Relaxed structures: La2Fe2O3S2

In La2Fe2O3S2, the spins of the Fe atoms were started parallel, alternating in sign from one plane of Fe to the next, or absent. The atoms, the lattice and the sizes of the moments relaxed in each state.

La2Fe2O3S2 (I4/mmm), spins ferromagnetic, relaxed in PBEsol (VASP):
{"group": "I4/mmm", "cell": {"a": 3.944, "c": 17.59}, "sites": [["Fe", "4c", 0, 0.5, 0], ["La", "4e", 0, 0, 0.1784], ["O", "2a", 0, 0, 0], ["O", "4d", 0, 0.5, 0.25], ["S", "4e", 0, 0, 0.4095]]}

La2Fe2O3S2 (I4/mmm), spins alternating (101) planes, relaxed in PBEsol (VASP):
{"group": "I4/mmm", "cell": {"a": 3.943, "c": 17.562}, "sites": [["Fe", "4c", 0, 0.5, 0], ["La", "4e", 0, 0, 0.1782], ["O", "2a", 0, 0, 0], ["O", "4d", 0, 0.5, 0.25], ["S", "4e", 0, 0, 0.4091]]}

La2Fe2O3S2 (I4/mmm), no spin, relaxed in PBEsol (VASP):
{"group": "I4/mmm", "cell": {"a": 3.883, "c": 16.849}, "sites": [["Fe", "4c", 0, 0.5, 0], ["La", "4e", 0, 0, 0.1735], ["O", "2a", 0, 0, 0], ["O", "4d", 0, 0.5, 0.25], ["S", "4e", 0, 0, 0.4169]]}
